Relaxed structures: NbW2MoC4

In NbW2MoC4, every Mo atom was replaced by Ti, V or Ru. Each began in the structure of NbW2MoC4, and the atoms and the lattice relaxed within its symmetry.

NbW2MoC4 (Cmm2), relaxed in r2SCAN (our DFT code):
{"group": "Cmm2", "cell": {"a": 5.684, "b": 5.886, "c": 5.103}, "sites": [["C", "4c", 0.25, 0.25, 0.9934], ["C", "4d", 0.2448, 0, 0.506], ["Mo", "2a", 0, 0, 0.1667], ["Nb", "2b", 0, 0.5, 0.165], ["W", "4e", 0, 0.2488, 0.6681]]}

NbW2MoC4 (Cmm2), relaxed in PBEsol (our DFT code):
{"group": "Cmm2", "cell": {"a": 5.664, "b": 5.849, "c": 5.069}, "sites": [["C", "4c", 0.25, 0.25, 0.9941], ["C", "4d", 0.245, 0, 0.5053], ["Mo", "2a", 0, 0, 0.1666], ["Nb", "2b", 0, 0.5, 0.1654], ["W", "4e", 0, 0.2491, 0.6679]]}

NbW2MoC4 (Cmm2), relaxed in LDA (VASP):
{"group": "Cmm2", "cell": {"a": 5.653, "b": 5.835, "c": 5.056}, "sites": [["C", "4c", 0.25, 0.25, 0.9939], ["C", "4d", 0.2443, 0, 0.5055], ["Mo", "2a", 0, 0, 0.1664], ["Nb", "2b", 0, 0.5, 0.1658], ["W", "4e", 0, 0.2493, 0.6678]]}

NbW2MoC4 (Cmm2), relaxed in mBEEF (VASP):
{"group": "Cmm2", "cell": {"a": 5.652, "b": 5.853, "c": 5.073}, "sites": [["C", "4c", 0.25, 0.25, 0.9936], ["C", "4d", 0.245, 0, 0.5059], ["Mo", "2a", 0, 0, 0.1666], ["Nb", "2b", 0, 0.5, 0.1649], ["W", "4e", 0, 0.2488, 0.6681]]}

NbW2MoC4 (Cmm2), relaxed in r2SCAN+SOC (our DFT code):
{"group": "Cmm2", "cell": {"a": 5.681, "b": 5.885, "c": 5.103}, "sites": [["C", "4c", 0.25, 0.25, 0.9934], ["C", "4d", 0.2449, 0, 0.506], ["Mo", "2a", 0, 0, 0.1667], ["Nb", "2b", 0, 0.5, 0.165], ["W", "4e", 0, 0.2488, 0.6681]]}

NbW2MoC4 (Cmm2), relaxed in HSE06 (our DFT code):
{"group": "Cmm2", "cell": {"a": 5.655, "b": 5.855, "c": 5.073}, "sites": [["C", "4c", 0.25, 0.25, 0.9941], ["C", "4d", 0.2446, 0, 0.5056], ["Mo", "2a", 0, 0, 0.1668], ["Nb", "2b", 0, 0.5, 0.1646], ["W", "4e", 0, 0.2487, 0.6679]]}

NbW2MoC4 (Cmm2), relaxed in HSE12s+SOC (our DFT code):
{"group": "Cmm2", "cell": {"a": 5.639, "b": 5.842, "c": 5.066}, "sites": [["C", "4c", 0.25, 0.25, 0.994], ["C", "4d", 0.2446, 0, 0.5055], ["Mo", "2a", 0, 0, 0.1667], ["Nb", "2b", 0, 0.5, 0.1648], ["W", "4e", 0, 0.2487, 0.6681]]}

NbW2TiC4 (Cmm2), relaxed in PBEsol (our DFT code):
{"group": "Cmm2", "cell": {"a": 5.612, "b": 5.883, "c": 5.13}, "sites": [["C", "4c", 0.25, 0.25, 0.9895], ["C", "4d", 0.2481, 0, 0.5106], ["Nb", "2b", 0, 0.5, 0.1676], ["Ti", "2a", 0, 0, 0.1572], ["W", "4e", 0, 0.2482, 0.6708]]}

NbW2TiC4 (Cmm2), relaxed in r2SCAN+SOC (our DFT code):
{"group": "Cmm2", "cell": {"a": 5.621, "b": 5.928, "c": 5.171}, "sites": [["C", "4c", 0.25, 0.25, 0.9897], ["C", "4d", 0.248, 0, 0.5114], ["Nb", "2b", 0, 0.5, 0.1675], ["Ti", "2a", 0, 0, 0.1531], ["W", "4e", 0, 0.2475, 0.6719]]}

NbW2TiC4 (Cmm2), relaxed in HSE06 (our DFT code):
{"group": "Cmm2", "cell": {"a": 5.601, "b": 5.908, "c": 5.142}, "sites": [["C", "4c", 0.25, 0.25, 0.9908], ["C", "4d", 0.2477, 0, 0.5124], ["Nb", "2b", 0, 0.5, 0.1687], ["Ti", "2a", 0, 0, 0.1459], ["W", "4e", 0, 0.2452, 0.6728]]}

NbW2TiC4 (Cmm2), relaxed in HSE12s+SOC (our DFT code):
{"group": "Cmm2", "cell": {"a": 5.584, "b": 5.896, "c": 5.137}, "sites": [["C", "4c", 0.25, 0.25, 0.9909], ["C", "4d", 0.248, 0, 0.5116], ["Nb", "2b", 0, 0.5, 0.1679], ["Ti", "2a", 0, 0, 0.1478], ["W", "4e", 0, 0.2461, 0.6729]]}

NbW2VC4 (Cmm2), relaxed in PBEsol (our DFT code):
{"group": "Cmm2", "cell": {"a": 5.598, "b": 5.811, "c": 5.049}, "sites": [["C", "4c", 0.25, 0.25, 0.9959], ["C", "4d", 0.244, 0, 0.5029], ["Nb", "2b", 0, 0.5, 0.1666], ["V", "2a", 0, 0, 0.1634], ["W", "4e", 0, 0.2483, 0.6695]]}

NbW2VC4 (Cmm2), relaxed in r2SCAN+SOC (our DFT code):
{"group": "Cmm2", "cell": {"a": 5.608, "b": 5.851, "c": 5.087}, "sites": [["C", "4c", 0.25, 0.25, 0.9951], ["C", "4d", 0.2439, 0, 0.5037], ["Nb", "2b", 0, 0.5, 0.166], ["V", "2a", 0, 0, 0.1628], ["W", "4e", 0, 0.2481, 0.6701]]}

NbW2VC4 (Cmm2), relaxed in HSE06 (our DFT code):
{"group": "Cmm2", "cell": {"a": 5.582, "b": 5.817, "c": 5.062}, "sites": [["C", "4c", 0.25, 0.25, 0.9956], ["C", "4d", 0.2432, 0, 0.5028], ["Nb", "2b", 0, 0.5, 0.165], ["V", "2a", 0, 0, 0.1628], ["W", "4e", 0, 0.2482, 0.671]]}

NbW2VC4 (Cmm2), relaxed in HSE12s+SOC (our DFT code):
{"group": "Cmm2", "cell": {"a": 5.561, "b": 5.81, "c": 5.055}, "sites": [["C", "4c", 0.25, 0.25, 0.9957], ["C", "4d", 0.2432, 0, 0.5028], ["Nb", "2b", 0, 0.5, 0.1642], ["V", "2a", 0, 0, 0.1632], ["W", "4e", 0, 0.2484, 0.6711]]}

NbW2RuC4 (Cmm2), relaxed in PBEsol (our DFT code):
{"group": "Cmm2", "cell": {"a": 5.619, "b": 5.811, "c": 5.044}, "sites": [["C", "4c", 0.25, 0.25, 0.9948], ["C", "4d", 0.2477, 0, 0.5051], ["Nb", "2b", 0, 0.5, 0.1642], ["Ru", "2a", 0, 0, 0.166], ["W", "4e", 0, 0.2504, 0.6683]]}

NbW2RuC4 (Cmm2), relaxed in LDA (VASP):
{"group": "Cmm2", "cell": {"a": 5.609, "b": 5.798, "c": 5.032}, "sites": [["C", "4c", 0.25, 0.25, 0.9946], ["C", "4d", 0.2469, 0, 0.5053], ["Nb", "2b", 0, 0.5, 0.1644], ["Ru", "2a", 0, 0, 0.1659], ["W", "4e", 0, 0.2504, 0.6682]]}

NbW2RuC4 (Cmm2), relaxed in mBEEF (VASP):
{"group": "Cmm2", "cell": {"a": 5.605, "b": 5.815, "c": 5.047}, "sites": [["C", "4c", 0.25, 0.25, 0.9943], ["C", "4d", 0.2477, 0, 0.5057], ["Nb", "2b", 0, 0.5, 0.1636], ["Ru", "2a", 0, 0, 0.1662], ["W", "4e", 0, 0.2503, 0.6684]]}

NbW2RuC4 (Cmm2), relaxed in r2SCAN+SOC (our DFT code):
{"group": "Cmm2", "cell": {"a": 5.637, "b": 5.846, "c": 5.077}, "sites": [["C", "4c", 0.25, 0.25, 0.9939], ["C", "4d", 0.2477, 0, 0.5061], ["Nb", "2b", 0, 0.5, 0.1638], ["Ru", "2a", 0, 0, 0.1659], ["W", "4e", 0, 0.2505, 0.6685]]}

NbW2RuC4 (Cmm2), relaxed in HSE06 (our DFT code):
{"group": "Cmm2", "cell": {"a": 5.608, "b": 5.814, "c": 5.045}, "sites": [["C", "4c", 0.25, 0.25, 0.9948], ["C", "4d", 0.2473, 0, 0.5049], ["Nb", "2b", 0, 0.5, 0.1638], ["Ru", "2a", 0, 0, 0.1662], ["W", "4e", 0, 0.2507, 0.6686]]}

NbW2RuC4 (Cmm2), relaxed in HSE12s+SOC (our DFT code):
{"group": "Cmm2", "cell": {"a": 5.592, "b": 5.801, "c": 5.037}, "sites": [["C", "4c", 0.25, 0.25, 0.9947], ["C", "4d", 0.2471, 0, 0.5049], ["Nb", "2b", 0, 0.5, 0.1637], ["Ru", "2a", 0, 0, 0.1661], ["W", "4e", 0, 0.2506, 0.6687]]}
